Relaxed structures: NiAl

The amount of Cr in NiAl was varied, by putting it in place of one Ni atom in cells of 32, 16 and 8 atoms. In each cell the atoms and the lattice relaxed.

NiAl (Pm-3m), relaxed in PBEsol (VASP):
{"group": "Pm-3m", "cell": {"a": 2.863}, "sites": [["Al", "1b", 0.5, 0.5, 0.5], ["Ni", "1a", 0, 0, 0]]}

Cr substituting for Ni in NiAl (Pm-3m), 6.25% Cr, spin-polarized, relaxed in PBEsol (VASP):
{"group": "Fm-3m", "cell": {"a": 11.481}, "sites": [["Al", "32f", 0.1245, 0.1245, 0.3755], ["Al", "32f", 0.126, 0.126, 0.126], ["Cr", "4a", 0, 0, 0], ["Ni", "4b", 0, 0, 0.5], ["Ni", "8c", 0.25, 0.25, 0.25], ["Ni", "24d", 0, 0.25, 0.25], ["Ni", "24e", 0, 0, 0.2484]]}

Cr substituting for Ni in NiAl (Pm-3m), 12.5% Cr, spin-polarized, relaxed in PBEsol (VASP):
{"group": "Pm-3m", "cell": {"a": 5.749}, "sites": [["Al", "8g", 0.2509, 0.2509, 0.2509], ["Cr", "1a", 0, 0, 0], ["Ni", "1b", 0.5, 0.5, 0.5], ["Ni", "3c", 0, 0.5, 0.5], ["Ni", "3d", 0, 0, 0.5]]}

Cr substituting for Ni in NiAl (Pm-3m), 12.5% Cr, spin-polarized, relaxed in OFR2 (VASP):
{"group": "Pm-3m", "cell": {"a": 5.742}, "sites": [["Al", "8g", 0.2514, 0.2514, 0.2514], ["Cr", "1a", 0, 0, 0], ["Ni", "1b", 0.5, 0.5, 0.5], ["Ni", "3c", 0, 0.5, 0.5], ["Ni", "3d", 0, 0, 0.5]]}

Cr substituting for Ni in NiAl (Pm-3m), 25% Cr, relaxed in PBEsol (VASP):
{"group": "Im-3m", "cell": {"a": 5.767}, "sites": [["Al", "8c", 0.25, 0.25, 0.25], ["Cr", "2a", 0, 0, 0], ["Ni", "6b", 0, 0, 0.5]]}

Cr substituting for Ni in NiAl (Pm-3m), 25% Cr, relaxed in LDA (GPAW):
{"group": "Im-3m", "cell": {"a": 5.711}, "sites": [["Al", "8c", 0.25, 0.25, 0.25], ["Cr", "2a", 0, 0, 0], ["Ni", "6b", 0, 0, 0.5]]}

Cr substituting for Ni in NiAl (Pm-3m), 25% Cr, relaxed in OFR2 (VASP):
{"group": "Im-3m", "cell": {"a": 5.757}, "sites": [["Al", "8c", 0.25, 0.25, 0.25], ["Cr", "2a", 0, 0, 0], ["Ni", "6b", 0, 0, 0.5]]}

Cr substituting for Ni in NiAl (Pm-3m), 25% Cr, relaxed in HSE06 (VASP):
{"group": "Im-3m", "cell": {"a": 5.765}, "sites": [["Al", "8c", 0.25, 0.25, 0.25], ["Cr", "2a", 0, 0, 0], ["Ni", "6b", 0, 0, 0.5]]}

Cr substituting for Ni in NiAl (Pm-3m), 25% Cr, relaxed in HSE03 (VASP):
{"group": "Im-3m", "cell": {"a": 5.768}, "sites": [["Al", "8c", 0.25, 0.25, 0.25], ["Cr", "2a", 0, 0, 0], ["Ni", "6b", 0, 0, 0.5]]}
